TaW2Ag (Fm-3m)

The starting structure is that of W (Im-3m), with 1/4 of the W replaced by Ta and 1/4 of the W replaced by Ag in one ordered arrangement.

We optimised the atoms and lattice with plane-wave r2SCAN in VASP, keeping the symmetry. We then ran the hybrid HSE06 (VASP) on the result. For comparison we relaxed it with PBEsol (VASP) and r2SCAN+SOC (VASP).

Computing times, on virtual CPUs of a shared Intel Xeon server
Method | k-points | One run
r2SCAN (VASP) | 9×9×9 | not given
r2SCAN (GPAW) | 9×9×9 | 89 s on 2 CPUs
PBEsol (VASP) | 9×9×9 | not given
r2SCAN+SOC (VASP) | 9×9×9 | not given
OFR2 (VASP) | 9×9×9 | not given
HSE06 (VASP) | 8×8×8 | not given
RPA@r2SCAN (VASP) | n/a | not given
One run is the wall time to compute the 4-atom cell from scratch, at fixed geometry with those k-points, plus any analysis of its bands, orbitals and charges, which differs between methods. HSE06 (VASP) takes its exact exchange from every second k-point along each axis. The RPA's time for a cell covers about twenty starts of its program, on the primitive cell and several k-meshes, which count as one run.

A machine-learned potential finds that this structure, once disturbed, distorts and gains at least 212 meV per atom. The Fermi velocity is from interpolated bands, which at times puts it 10 to 20% too low. HSE06 tends to make a metal's bands too wide and its moments too large, so a GGA is often nearer to measurement. The density of states is a broadened average over interpolated bands, and can be 20% or more from the value at the Fermi level itself.

Cubic, Fm-3m (No. 225), with a = 6.442 Å
Ag 4a (0, 0, 0)
Ta 4b (0, 0, 1/2)
W 8c (1/4, 1/4, 1/4)

Property | Method and value
Formation energy (eV/atom) | r2SCAN gives 0.702, PBEsol gives 0.623
Volume per atom (Å³) | r2SCAN gives 16.71, PBEsol gives 16.36, r2SCAN+SOC gives 16.57
Density of states at E_F (states/eV per atom) | r2SCAN gives 0.84, HSE06 gives 0.52, PBEsol gives 0.90, r2SCAN+SOC gives 0.94
Highest phonon at Γ (cm⁻¹) | PBEsol gives 179
Mean Fermi velocity (10⁵ m/s) | r2SCAN gives 2.4, HSE06 gives 3.6, PBEsol gives 2.4, r2SCAN+SOC gives 2.0

It has no band gap in r2SCAN, and the states at the Fermi level are mainly W d. It has none in HSE06 either. With 12×12×12 k-points in place of 9×9×9, r2SCAN gives a mean Fermi velocity of 2.6 × 10⁵ m/s.

At 0 K, PBEsol finds it unstable against strain. In r2SCAN it is unstable against its elements. The RPA's numerical error is about 5 meV per atom in a crystal with a clear gap and 15 in one without, or at times three times that, so it doesn't resolve smaller differences. In RPA@r2SCAN (VASP), at the r2SCAN geometry, this crystal's formation energy from the elements is 0.680 eV/atom.